Relaxed structures: W3S2Se2Te2

Hydrostatic pressure was applied to W3S2Se2Te2. The atoms and the lattice relaxed at each pressure.

W3S2Se2Te2 (P3m1), unstable to distortion according to a learned potential, relaxed in HSE06+D3 (VASP):
{"group": "P3m1", "cell": {"a": 3.296, "c": 20.414}, "sites": [["S", "1b", "1/3", "2/3", 0.0803], ["S", "1b", "1/3", "2/3", 0.4341], ["Se", "1a", 0, 0, 0.5889], ["Se", "1a", 0, 0, 0.7508], ["Te", "1b", "1/3", "2/3", 0.2686], ["Te", "1b", "1/3", "2/3", 0.9148], ["W", "1a", 0, 0, 0.0079], ["W", "1a", 0, 0, 0.3617], ["W", "1b", "1/3", "2/3", 0.6699]]}

W3S2Se2Te2 (P3m1), unstable to distortion according to a learned potential, relaxed in rev-vdW-DF2 (VASP):
{"group": "P3m1", "cell": {"a": 3.332, "c": 20.365}, "sites": [["S", "1b", "1/3", "2/3", 0.0812], ["S", "1b", "1/3", "2/3", 0.4361], ["Se", "1a", 0, 0, 0.5868], ["Se", "1a", 0, 0, 0.7515], ["Te", "1b", "1/3", "2/3", 0.2681], ["Te", "1b", "1/3", "2/3", 0.9132], ["W", "1a", 0, 0, 0.0079], ["W", "1a", 0, 0, 0.3628], ["W", "1b", "1/3", "2/3", 0.6693]]}

W3S2Se2Te2 (P3m1), unstable to distortion according to a learned potential, relaxed in r2SCAN+D3(BJ) (VASP):
{"group": "P3m1", "cell": {"a": 3.328, "c": 20.342}, "sites": [["S", "1b", "1/3", "2/3", 0.081], ["S", "1b", "1/3", "2/3", 0.4352], ["Se", "1a", 0, 0, 0.5875], ["Se", "1a", 0, 0, 0.7502], ["Te", "1b", "1/3", "2/3", 0.2688], ["Te", "1b", "1/3", "2/3", 0.9146], ["W", "1a", 0, 0, 0.0083], ["W", "1a", 0, 0, 0.3625], ["W", "1b", "1/3", "2/3", 0.669]]}

W3S2Se2Te2 (P3m1), at 0.5 GPa, relaxed in HSE06+D3 (VASP):
{"group": "P3m1", "cell": {"a": 3.29, "c": 20.21}, "sites": [["S", "1b", "1/3", "2/3", 0.0811], ["S", "1b", "1/3", "2/3", 0.435], ["Se", "1a", 0, 0, 0.588], ["Se", "1a", 0, 0, 0.7516], ["Te", "1b", "1/3", "2/3", 0.2678], ["Te", "1b", "1/3", "2/3", 0.9138], ["W", "1a", 0, 0, 0.008], ["W", "1a", 0, 0, 0.3619], ["W", "1b", "1/3", "2/3", 0.6699]]}

W3S2Se2Te2 (P3m1), at 0.5 GPa, relaxed in rev-vdW-DF2 (VASP):
{"group": "P3m1", "cell": {"a": 3.325, "c": 20.196}, "sites": [["S", "1b", "1/3", "2/3", 0.0821], ["S", "1b", "1/3", "2/3", 0.4367], ["Se", "1a", 0, 0, 0.5861], ["Se", "1a", 0, 0, 0.7522], ["Te", "1b", "1/3", "2/3", 0.2672], ["Te", "1b", "1/3", "2/3", 0.9126], ["W", "1a", 0, 0, 0.0082], ["W", "1a", 0, 0, 0.3628], ["W", "1b", "1/3", "2/3", 0.6692]]}

W3S2Se2Te2 (P3m1), at 0.5 GPa, relaxed in r2SCAN+D3(BJ) (VASP):
{"group": "P3m1", "cell": {"a": 3.322, "c": 20.179}, "sites": [["S", "1b", "1/3", "2/3", 0.0819], ["S", "1b", "1/3", "2/3", 0.4357], ["Se", "1a", 0, 0, 0.5868], ["Se", "1a", 0, 0, 0.7509], ["Te", "1b", "1/3", "2/3", 0.2678], ["Te", "1b", "1/3", "2/3", 0.914], ["W", "1a", 0, 0, 0.0086], ["W", "1a", 0, 0, 0.3624], ["W", "1b", "1/3", "2/3", 0.669]]}

W3S2Se2Te2 (P3m1), at 1 GPa, relaxed in HSE06+D3 (VASP):
{"group": "P3m1", "cell": {"a": 3.285, "c": 20.038}, "sites": [["S", "1b", "1/3", "2/3", 0.0817], ["S", "1b", "1/3", "2/3", 0.4358], ["Se", "1a", 0, 0, 0.5873], ["Se", "1a", 0, 0, 0.7524], ["Te", "1b", "1/3", "2/3", 0.267], ["Te", "1b", "1/3", "2/3", 0.9129], ["W", "1a", 0, 0, 0.0079], ["W", "1a", 0, 0, 0.362], ["W", "1b", "1/3", "2/3", 0.67]]}

W3S2Se2Te2 (P3m1), at 1 GPa, relaxed in rev-vdW-DF2 (VASP):
{"group": "P3m1", "cell": {"a": 3.319, "c": 20.052}, "sites": [["S", "1b", "1/3", "2/3", 0.0829], ["S", "1b", "1/3", "2/3", 0.4372], ["Se", "1a", 0, 0, 0.5854], ["Se", "1a", 0, 0, 0.7528], ["Te", "1b", "1/3", "2/3", 0.2664], ["Te", "1b", "1/3", "2/3", 0.9121], ["W", "1a", 0, 0, 0.0084], ["W", "1a", 0, 0, 0.3627], ["W", "1b", "1/3", "2/3", 0.6692]]}

W3S2Se2Te2 (P3m1), at 1 GPa, relaxed in r2SCAN+D3(BJ) (VASP):
{"group": "P3m1", "cell": {"a": 3.316, "c": 20.042}, "sites": [["S", "1b", "1/3", "2/3", 0.0826], ["S", "1b", "1/3", "2/3", 0.4362], ["Se", "1a", 0, 0, 0.5862], ["Se", "1a", 0, 0, 0.7515], ["Te", "1b", "1/3", "2/3", 0.2671], ["Te", "1b", "1/3", "2/3", 0.9135], ["W", "1a", 0, 0, 0.0087], ["W", "1a", 0, 0, 0.3623], ["W", "1b", "1/3", "2/3", 0.669]]}

W3S2Se2Te2 (P3m1), at 1.5 GPa, relaxed in HSE06+D3 (VASP):
{"group": "P3m1", "cell": {"a": 3.279, "c": 19.901}, "sites": [["S", "1b", "1/3", "2/3", 0.0823], ["S", "1b", "1/3", "2/3", 0.4364], ["Se", "1a", 0, 0, 0.5866], ["Se", "1a", 0, 0, 0.753], ["Te", "1b", "1/3", "2/3", 0.2664], ["Te", "1b", "1/3", "2/3", 0.9123], ["W", "1a", 0, 0, 0.008], ["W", "1a", 0, 0, 0.3621], ["W", "1b", "1/3", "2/3", 0.6699]]}

W3S2Se2Te2 (P3m1), at 1.5 GPa, relaxed in rev-vdW-DF2 (VASP):
{"group": "P3m1", "cell": {"a": 3.314, "c": 19.928}, "sites": [["S", "1b", "1/3", "2/3", 0.0835], ["S", "1b", "1/3", "2/3", 0.4376], ["Se", "1a", 0, 0, 0.5848], ["Se", "1a", 0, 0, 0.7534], ["Te", "1b", "1/3", "2/3", 0.2657], ["Te", "1b", "1/3", "2/3", 0.9116], ["W", "1a", 0, 0, 0.0085], ["W", "1a", 0, 0, 0.3626], ["W", "1b", "1/3", "2/3", 0.6692]]}

W3S2Se2Te2 (P3m1), at 1.5 GPa, relaxed in r2SCAN+D3(BJ) (VASP):
{"group": "P3m1", "cell": {"a": 3.311, "c": 19.922}, "sites": [["S", "1b", "1/3", "2/3", 0.0831], ["S", "1b", "1/3", "2/3", 0.4366], ["Se", "1a", 0, 0, 0.5857], ["Se", "1a", 0, 0, 0.7521], ["Te", "1b", "1/3", "2/3", 0.2664], ["Te", "1b", "1/3", "2/3", 0.913], ["W", "1a", 0, 0, 0.0088], ["W", "1a", 0, 0, 0.3623], ["W", "1b", "1/3", "2/3", 0.669]]}
